Computed properties of ScBN2 (Pmmn)

ScBN2 was modelled from AlBN2 (Pmmn; itself made from BN by substitution) by replacing Al by Sc.

Structure relaxed by rev-vdW-DF2 in the program VASP.

Computing times, on virtual CPUs of a shared server
Method | k-points | One run
rev-vdW-DF2 (VASP) | 14×7×8 | 3.3 min on 1 CPU
One run is the wall time to compute the 8-atom cell from scratch, at fixed geometry with those k-points, plus any analysis of its bands, orbitals and charges, which differs between methods.

The cell's proportions changed by 31% as it relaxed. A machine-learned potential finds that this structure, once disturbed, distorts and gains at least 432 meV per atom. The density of states is a broadened average over interpolated bands, and can be 20% or more from the value at the Fermi level itself.

Orthorhombic, Pmmn (No. 59, origin choice 1), with a = 2.833 Å, b = 4.713 Å, c = 5.745 Å
B 2a (0, 0, 0.605)
N 2b (1/2, 0, 0.488), 2a (0, 0, 0.868)
Sc 2b (1/2, 0, 0.127)

Property | rev-vdW-DF2
Formation energy (eV/atom) | −0.989
Volume per atom (Å³) | 9.59
Density of states at E_F (states/eV per atom) | 0.16

It has no band gap in rev-vdW-DF2, and the states at the Fermi level are mainly Sc d and N p.